Relaxed structures: InAlP2

The amount of Pb in InAlP2 was varied, by putting it in place of one In atom in cells of 36 and 16 atoms. In each cell the atoms and the lattice relaxed.

Pb substituting for In in InAlP2 (P3m1), 11.1% Pb, spin-polarized, relaxed in PBEsol (VASP):
{"group": "R3m", "cell": {"a": 12.031, "c": 19.86}, "sites": [["Al", "9b", 0.2215, 0.4429, 0.0529], ["Al", "9b", 0.2215, 0.443, 0.3902], ["Al", "9b", 0.222, 0.111, 0.0555], ["In", "3a", 0, 0, 0.2229], ["In", "3a", 0, 0, 0.8898], ["In", "18c", 0, 0.3339, 0.5569], ["P", "3a", 0, 0, 0.0189], ["P", "3a", 0, 0, 0.3518], ["P", "3a", 0, 0, 0.6942], ["P", "9b", 0.2173, 0.4346, 0.1714], ["P", "9b", 0.2219, 0.4437, 0.5092], ["P", "9b", 0.2222, 0.4443, 0.8417], ["P", "18c", 0.0002, 0.3325, 0.6853], ["Pb", "3a", 0, 0, 0.5568]]}

Pb substituting for In in InAlP2 (P3m1), 25% Pb, relaxed in PBEsol (VASP):
16
Lattice="-4.0158 0.0045 -6.6734 4.0158 0.0045 -6.6734 4.0158 -6.9584 0.0047" pbc="T T T"
Al 4.025 -4.616 -9.999
Al 2.008 -1.159 -10.03
P 2.008 -5.79 -9.283
P 0.014 -2.307 -9.262
In 2.008 -5.807 -6.714
Pb 6.024 -5.811 -6.67
In -0.006 -2.304 -6.714
In 4.022 -2.304 -6.714
P 0.09 -4.575 -5.681
P 3.926 -4.575 -5.681
P -2.008 -1.159 -5.738
P 2.008 -1.276 -5.645
Al 4.006 -4.62 -3.326
Al 2.008 -1.18 -3.293
P 2.008 -5.806 -2.726
P -0.014 -2.311 -2.589
